LaTa2Sn2 (I4/mmm)

LaTa2Sn2 was built from LaTa2Ge2 (I4/mmm) by replacing Ge by Sn.

Method
r2SCAN: meta-GGA DFT (VASP), gave the structure
PBEsol: plane-wave DFT (Quantum ESPRESSO), relaxed for itself
PET-OMAD-S: machine-learned potential, relaxed for itself
LDA: plane-wave DFT (GPAW), at the r2SCAN geometry

Computing times, on virtual CPUs of a shared Intel Xeon server
Method | k-points | One run
r2SCAN (VASP) | 9×9×9 | not given
r2SCAN (GPAW) | 9×9×9 | 5.4 min on 8 CPUs
PBEsol (Quantum ESPRESSO) | 9×9×9 | not given
LDA (GPAW) | 9×9×9 | 9.7 min on 2 CPUs
r2SCAN (GPAW, second run) | 9×9×9 | 8.6 min on 6 CPUs
rMS-RPBEl (VASP) | 9×9×9 | not given
HSE06 (VASP) | 8×8×8 | not given
PET-OMAD-S | n/a | under 1 s on 1 CPU
One run is the wall time to compute the 5-atom cell from scratch, at fixed geometry with those k-points, plus any analysis of its bands, orbitals and charges, which differs between methods. HSE06 (VASP) takes its exact exchange from every second k-point along each axis.

The density of states is a broadened average over interpolated bands, and can be 20% or more from the value at the Fermi level itself.

Structure
The crystal is tetragonal (I4/mmm). Its primitive cell in extended XYZ format, in Å:
5
Lattice="0 0 -4.2515 0 -4.2515 0 -6.653 2.1257 2.1257" pbc="T T T"
Sn -1.443 -2.126 -2.126
Sn -5.21 0 0
La 0 0 0
Ta -3.327 0 -2.126
Ta -3.327 -2.126 0

Properties
Method | Formation energy (eV/atom) | Volume per atom (Å³) | Bulk modulus (GPa) | Density of states at E_F (states/eV per atom)
r2SCAN | −0.294 | 24.05 | n/a | 0.32
PBEsol | −0.266 | 23.29 | n/a | 0.38
PET-OMAD-S | −0.224 | 23.30 | 109 | n/a
LDA | n/a | n/a | n/a | 0.39

It has no band gap in r2SCAN. It has none in HSE06 either.

Stability
At 0 K, PET-OMAD-S finds no imaginary vibration in a supercell of 20 atoms.